Relaxed structures: LaCoCuSi2

In LaCoCuSi2, every Cu atom was replaced by Pd, Ag or Pt. Each began in the structure of LaCoCuSi2, and the atoms and the lattice relaxed within its symmetry.

LaCoPtSi2 (I-4m2), held on the lattice of LaCoCuSi2, spin-polarized, relaxed in PBEsol (VASP):
{"group": "I-4m2", "cell": {"a": 4.076, "c": 9.71}, "sites": [["Co", "2c", 0, 0.5, 0.25], ["La", "2a", 0, 0, 0], ["Pt", "2d", 0, 0.5, 0.75], ["Si", "4e", 0, 0, 0.3753]]}
